Relaxed structures: TiTe2

Sheets with different numbers of (0001) layers were taken from layered TiTe2, stacked as in the bulk. Each sheet stands free in vacuum, and its atoms and in-plane lattice relaxed.

TiTe2 (P-3m1), relaxed in PBEsol+D3(BJ)-ATM (our DFT code):
{"group": "P-3m1", "cell": {"a": 3.629, "c": 6.24}, "sites": [["Te", "2d", "1/3", "2/3", 0.2769], ["Ti", "1a", 0, 0, 0]]}

A sheet of TiTe2 (P-3m1), 1 layer, relaxed in PBE+D3(BJ) (GPAW):
3
Lattice="3.6669 0 0 -1.8335 3.1757 0 0 0 16.4592" pbc="T T F"
Te 1.833 1.059 6.463
Ti 0 0 8.23
Te 0 2.117 9.996

A sheet of TiTe2 (P-3m1), 1 layer, relaxed in PBEsol+D3(BJ)-ATM (our DFT code):
3
Lattice="3.5983 0 0 -1.7992 3.1162 0 0 0 16.4592" pbc="T T F"
Te 1.799 1.039 6.46
Ti 0 0 8.23
Te 0 2.077 9.999

A sheet of TiTe2 (P-3m1), 1 layer, relaxed in r2SCAN+D3(BJ)-ATM (our DFT code):
3
Lattice="3.7641 0 0 -1.882 3.2598 0 0 0 16.4592" pbc="T T F"
Te 1.882 1.087 6.516
Ti 0 0 8.23
Te 0 2.173 9.943

A sheet of TiTe2 (P-3m1), 2 layers, relaxed in PBE+D3(BJ) (GPAW):
6
Lattice="3.6733 0 0 -1.8367 3.1812 0 0 0 22.8379" pbc="T T F"
Te 1.837 1.06 6.432
Ti 0 0 8.202
Te 0 2.121 9.94
Te 1.837 1.06 12.898
Ti 0 0 14.636
Te 0 2.121 16.406

A sheet of TiTe2 (P-3m1), 2 layers, relaxed in PBEsol+D3(BJ)-ATM (our DFT code):
6
Lattice="3.6086 0 0 -1.8043 3.1251 0 0 0 22.8379" pbc="T T F"
Te 1.804 1.042 6.501
Ti 0 0 8.272
Te 0 2.083 10.008
Te 1.804 1.042 12.83
Ti 0 0 14.566
Te 0 2.083 16.337

A sheet of TiTe2 (P-3m1), 2 layers, relaxed in r2SCAN+D3(BJ)-ATM (our DFT code):
6
Lattice="3.7675 0 0 -1.8838 3.2628 0 0 0 22.8379" pbc="T T F"
Te 1.884 1.088 6.353
Ti 0 0 8.072
Te 0 2.175 9.77
Te 1.884 1.088 13.067
Ti 0 0 14.766
Te 0 2.175 16.485

A sheet of TiTe2 (P-3m1), 4 layers, relaxed in PBE+D3(BJ) (GPAW):
12
Lattice="3.6779 0 0 -1.8389 3.1851 0 0 0 35.5955" pbc="T T F"
Te 1.839 1.062 6.42
Ti 0 0 8.189
Te 0 2.123 9.925
Te 1.839 1.062 12.86
Ti 0 0 14.6
Te 0 2.123 16.339
Te 1.839 1.062 19.257
Ti 0 0 20.996
Te 0 2.123 22.736
Te 1.839 1.062 25.671
Ti 0 0 27.406
Te 0 2.123 29.175

A sheet of TiTe2 (P-3m1), 4 layers, relaxed in PBEsol+D3(BJ)-ATM (our DFT code):
12
Lattice="3.6173 0 0 -1.8087 3.1327 0 0 0 35.5955" pbc="T T F"
Te 1.809 1.044 6.629
Ti 0 0 8.397
Te 0 2.088 10.13
Te 1.809 1.044 12.933
Ti 0 0 14.668
Te 0 2.088 16.402
Te 1.809 1.044 19.193
Ti 0 0 20.928
Te 0 2.088 22.663
Te 1.809 1.044 25.466
Ti 0 0 27.199
Te 0 2.088 28.966

A sheet of TiTe2 (P-3m1), 4 layers, relaxed in r2SCAN+D3(BJ)-ATM (our DFT code):
12
Lattice="3.7707 0 0 -1.8854 3.2655 0 0 0 35.5955" pbc="T T F"
Te 1.885 1.089 6.047
Ti 0 0 7.766
Te 0 2.177 9.463
Te 1.885 1.089 12.751
Ti 0 0 14.456
Te 0 2.177 16.158
Te 1.885 1.089 19.438
Ti 0 0 21.14
Te 0 2.177 22.844
Te 1.885 1.089 26.133
Ti 0 0 27.829
Te 0 2.177 29.548
